Relaxed structures: PbSnS2

In PbSnS2, one Pb atom in 8 was replaced by Al or In. All runs used one cell of 32 atoms, in which the atoms and the lattice relaxed.

PbSnS2 (P21/c), relaxed in BEEF-vdW (VASP):
{"group": "P2_1/c", "cell": {"a": 6.087, "b": 11.985, "c": 6.084, "beta": 92.84}, "sites": [["Pb", "4e", 0.0649, 0.6255, 0.7128], ["S", "4e", 0.1152, 0.6424, 0.1835], ["S", "4e", 0.4054, 0.1549, 0.8527], ["Sn", "4e", 0.4475, 0.128, 0.2913]]}

Al substituting for Pb in PbSnS2 (P21/c), 1 in 8, spin-polarized, relaxed in r2SCAN+rVV10 (our DFT code):
32
Lattice="-5.6908 0.0301 -5.7854 6.167 -0.0304 -6.0435 0.0588 -11.5488 0.0008" pbc="T T T"
Pb 0.847 -1.337 -10.592
Pb 0.015 -7.173 -10.003
S -0.282 -10.04 -9.896
S 1.061 -4.28 -9.868
S 4.076 -4.024 -7.991
S -1.831 -3.923 -8.034
S 1.085 -1.49 -7.855
Al 0.422 -3.674 -7.756
Sn 3.749 -1.457 -7.778
Sn -2.337 -1.412 -7.601
Sn 2.937 -7.228 -7.164
Pb -0.137 -10.135 -7.092
Sn -2.922 -7.222 -7.056
S -0.337 -7.401 -6.999
S 2.704 -9.801 -6.831
S -3.229 -9.767 -6.681
S 0.899 -4.184 -5.578
Sn 3.512 -4.387 -5.165
S 3.744 -1.818 -5.173
S -2.256 -1.853 -4.972
Pb 0.59 -1.399 -4.712
Sn -2.576 -4.402 -4.519
Sn 2.82 -10.19 -4.236
Pb -0.157 -7.048 -4.157
Sn -3.087 -10.118 -4.065
S -0.515 -9.91 -3.979
S 2.573 -7.633 -3.864
S -3.362 -7.579 -3.724
S 0.831 -1.793 -2.011
Pb 0.663 -4.583 -1.643
Pb -0.344 -10.122 -1.209
S -0.599 -7.404 -1.045

Al substituting for Pb in PbSnS2 (P21/c), 1 in 8, spin-polarized, relaxed in rVV10 (our DFT code) (doubtful):
32
Lattice="-5.8506 0.0597 -5.9193 6.1751 0.0073 -6.0207 0.0518 -11.8091 0.067" pbc="T T T"
Pb 0.604 -1.34 -10.645
S -0.319 -10.257 -10.06
Pb -0.01 -7.297 -10.094
S 0.863 -4.355 -9.919
S 3.967 -4.125 -7.968
S -2.046 -3.981 -8.012
Al 0.235 -3.755 -7.765
S 0.878 -1.535 -7.799
Sn 3.621 -1.475 -7.745
Sn -2.525 -1.378 -7.644
Pb -0.165 -10.28 -7.16
Sn 2.922 -7.352 -7.177
S -0.358 -7.505 -7.091
Sn -3.024 -7.326 -7.133
S 2.714 -10.011 -6.89
S -3.303 -9.954 -6.824
S 0.73 -4.312 -5.569
S 3.637 -1.819 -5.059
Sn 3.425 -4.454 -5.031
S -2.414 -1.819 -4.944
Pb 0.45 -1.46 -4.681
Sn -2.678 -4.462 -4.6
Sn 2.841 -10.352 -4.218
Pb -0.148 -7.23 -4.193
Sn -3.139 -10.305 -4.134
S -0.467 -10.165 -4.088
S 2.656 -7.701 -3.89
S -3.347 -7.684 -3.84
S 0.711 -1.757 -1.84
Pb 0.549 -4.603 -1.656
Pb -0.295 -10.307 -1.214
S -0.542 -7.519 -1.084

Al substituting for Pb in PbSnS2 (P21/c), 1 in 8, spin-polarized, relaxed in BEEF-vdW (VASP):
32
Lattice="-5.8334 0.0825 -5.9266 6.2947 0.0195 -6.1642 0.0624 -11.9989 0.101" pbc="T T T"
Pb 0.737 -1.43 -10.74
Pb 0.12 -7.445 -10.198
S -0.217 -10.357 -10.147
S 0.973 -4.375 -9.951
S 4.097 -4.118 -8.054
S -1.947 -3.965 -8.096
S 0.997 -1.517 -7.923
Al 0.32 -3.718 -7.845
Sn 3.738 -1.494 -7.829
Sn -2.478 -1.429 -7.648
Pb -0.067 -10.404 -7.252
Sn 3.069 -7.493 -7.302
S -0.29 -7.643 -7.155
Sn -2.929 -7.445 -7.218
S 2.816 -10.116 -6.976
S -3.251 -10.04 -6.841
S 0.815 -4.287 -5.672
Sn 3.489 -4.459 -5.167
S 3.737 -1.849 -5.171
S -2.398 -1.885 -4.959
Pb 0.485 -1.51 -4.739
Sn -2.716 -4.497 -4.508
Sn 2.951 -10.487 -4.33
Sn -3.092 -10.412 -4.178
Pb -0.074 -7.394 -4.24
S -0.445 -10.268 -4.097
S 2.727 -7.868 -3.939
S -3.34 -7.815 -3.8
S 0.773 -1.851 -1.944
Pb 0.576 -4.682 -1.634
Pb -0.254 -10.424 -1.225
S -0.541 -7.672 -1.057

In substituting for Pb in PbSnS2 (P21/c), 1 in 8, relaxed in r2SCAN+rVV10 (our DFT code):
32
Lattice="-5.7246 -0.0215 -5.8191 6.1476 0.0305 -6.023 -0.049 -11.4531 0.0059" pbc="T T T"
S 1.098 -4.111 -10.811
Pb 0.847 -1.345 -10.663
Pb -0.145 -7.016 -10.009
S -0.425 -9.806 -9.856
S -1.984 -4.028 -8.075
S 3.89 -3.971 -8.141
S 1.036 -1.678 -7.903
Sn 3.619 -1.418 -7.806
Sn -2.31 -1.461 -7.709
In 0.7 -4.297 -7.647
Pb -0.253 -10.106 -7.091
Sn 2.762 -7.048 -7.145
Sn -3.123 -7.169 -6.997
S -0.535 -7.371 -6.901
S 2.532 -9.631 -6.762
S -3.4 -9.718 -6.648
S 3.755 -1.745 -5.193
S -2.182 -1.784 -5.092
S 0.904 -4.116 -4.981
Sn 3.5 -4.298 -4.878
Sn -2.457 -4.334 -4.724
Pb 0.633 -1.347 -4.739
Sn 2.713 -10.001 -4.155
Pb -0.359 -7.074 -4.128
Sn -3.23 -10.044 -4.033
S -0.642 -9.827 -3.93
S 2.441 -7.456 -3.793
S -3.495 -7.489 -3.708
S 0.83 -1.647 -1.982
Pb 0.53 -4.394 -1.766
Pb -0.493 -10.057 -1.147
S -0.775 -7.316 -0.97

In substituting for Pb in PbSnS2 (P21/c), 1 in 8, relaxed in rVV10 (our DFT code):
32
Lattice="-5.8984 0.0219 -5.9797 6.1292 -0.0079 -5.9876 0.0311 -11.8123 0.0126" pbc="T T T"
S 0.803 -4.32 -10.664
Pb 0.549 -1.431 -10.636
Pb -0.098 -7.326 -10.272
S -0.396 -10.211 -10.184
S -2.339 -4.12 -8.034
S 3.652 -4.136 -8.006
S 0.768 -1.624 -7.75
Sn -2.561 -1.467 -7.707
Sn 3.45 -1.491 -7.71
In 0.395 -4.354 -7.636
Pb -0.16 -10.331 -7.298
S -0.395 -7.461 -7.214
Sn -3.11 -7.357 -7.237
Sn 2.876 -7.353 -7.239
S -3.328 -10.001 -6.93
S 2.683 -10.018 -6.936
S -2.416 -1.798 -5.025
S 3.599 -1.81 -5.03
Sn 3.388 -4.456 -4.753
S 0.699 -4.335 -4.827
Sn -2.641 -4.442 -4.694
Pb 0.432 -1.443 -4.66
Sn 2.827 -10.346 -4.256
Pb -0.219 -7.351 -4.298
Sn -3.187 -10.33 -4.249
S -0.511 -10.219 -4.205
S -3.394 -7.69 -3.935
S 2.617 -7.705 -3.935
S 0.66 -1.594 -1.771
Pb 0.377 -4.438 -1.665
Pb -0.289 -10.329 -1.305
S -0.541 -7.484 -1.214

In substituting for Pb in PbSnS2 (P21/c), 1 in 8, relaxed in BEEF-vdW (VASP):
32
Lattice="-5.8765 0.003 -5.9585 6.2776 0.0241 -6.1349 -0.0178 -11.9593 0.0242" pbc="T T T"
S 1.031 -4.291 -10.896
Pb 0.74 -1.478 -10.783
Pb -0.042 -7.425 -10.323
S -0.365 -10.244 -10.194
S 3.883 -4.12 -8.186
S -2.172 -4.146 -8.139
S 0.962 -1.693 -7.929
Sn -2.465 -1.528 -7.751
Sn 3.62 -1.517 -7.837
In 0.541 -4.349 -7.719
Pb -0.144 -10.437 -7.332
Sn -3.113 -7.493 -7.256
Sn 2.934 -7.444 -7.347
S -0.446 -7.651 -7.182
S 2.694 -10.072 -6.987
S -3.383 -10.096 -6.894
S 3.765 -1.852 -5.18
S -2.313 -1.872 -5.091
S 0.849 -4.314 -4.963
Sn 3.515 -4.462 -4.86
Sn -2.587 -4.478 -4.702
Pb 0.537 -1.494 -4.734
Sn 2.858 -10.414 -4.332
Pb -0.248 -7.469 -4.306
Sn -3.223 -10.426 -4.234
S -0.568 -10.266 -4.147
S 2.586 -7.815 -3.956
S -3.488 -7.824 -3.87
S 0.762 -1.697 -1.882
Pb 0.442 -4.489 -1.706
Pb -0.363 -10.419 -1.27
S -0.665 -7.64 -1.12
